Relaxed structures: SrCaAsBr

In SrCaAsBr, every As atom was replaced by P or Bi. Each began in the structure of SrCaAsBr, and the atoms and the lattice relaxed within its symmetry.

SrCaAsBr (R3m), relaxed in PBEsol (VASP):
{"group": "R3m", "cell": {"a": 4.386, "c": 21.4}, "sites": [["As", "3a", 0, 0, 0.2576], ["Br", "3a", 0, 0, 0.7649], ["Ca", "3a", 0, 0, 0.5259], ["Sr", "3a", 0, 0, 0.001]]}

SrCaAsBr (R3m), relaxed in mBEEF (VASP):
{"group": "R3m", "cell": {"a": 4.464, "c": 22.002}, "sites": [["As", "3a", 0, 0, 0.2581], ["Br", "3a", 0, 0, 0.7647], ["Ca", "3a", 0, 0, 0.5275], ["Sr", "3a", 0, 0, 0.999]]}

SrCaPBr (R3m), relaxed in mBEEF (VASP):
{"group": "R3m", "cell": {"a": 4.378, "c": 21.881}, "sites": [["Br", "3a", 0, 0, 0.2343], ["Ca", "3a", 0, 0, 0.4719], ["P", "3a", 0, 0, 0.7418], ["Sr", "3a", 0, 0, 0.0027]]}

SrCaBiBr (R3m), relaxed in PBEsol (VASP):
{"group": "R3m", "cell": {"a": 4.698, "c": 21.384}, "sites": [["Bi", "3a", 0, 0, 0.7426], ["Br", "3a", 0, 0, 0.2366], ["Ca", "3a", 0, 0, 0.4795], ["Sr", "3a", 0, 0, 0.9921]]}

SrCaBiBr (R3m), relaxed in mBEEF (VASP):
{"group": "R3m", "cell": {"a": 4.756, "c": 22.343}, "sites": [["Bi", "3a", 0, 0, 0.7419], ["Br", "3a", 0, 0, 0.2362], ["Ca", "3a", 0, 0, 0.4778], ["Sr", "3a", 0, 0, 0.9949]]}

SrCaPBr (R3m), held on the lattice of SrCaAsBr, relaxed in r2SCAN (VASP):
{"group": "R3m", "cell": {"a": 4.437, "c": 21.708}, "sites": [["Br", "3a", 0, 0, 0.2357], ["Ca", "3a", 0, 0, 0.4709], ["P", "3a", 0, 0, 0.7422], ["Sr", "3a", 0, 0, 0.0018]]}

SrCaPBr (R3m), held on the lattice of SrCaAsBr, relaxed in PBEsol (VASP):
{"group": "R3m", "cell": {"a": 4.386, "c": 21.4}, "sites": [["Br", "3a", 0, 0, 0.2354], ["Ca", "3a", 0, 0, 0.4716], ["P", "3a", 0, 0, 0.7423], ["Sr", "3a", 0, 0, 0.0014]]}

SrCaPBr (R3m), held on the lattice of SrCaAsBr, relaxed in mBEEF (VASP):
{"group": "R3m", "cell": {"a": 4.463, "c": 21.994}, "sites": [["Br", "3a", 0, 0, 0.2347], ["Ca", "3a", 0, 0, 0.471], ["P", "3a", 0, 0, 0.7417], ["Sr", "3a", 0, 0, 0.0033]]}
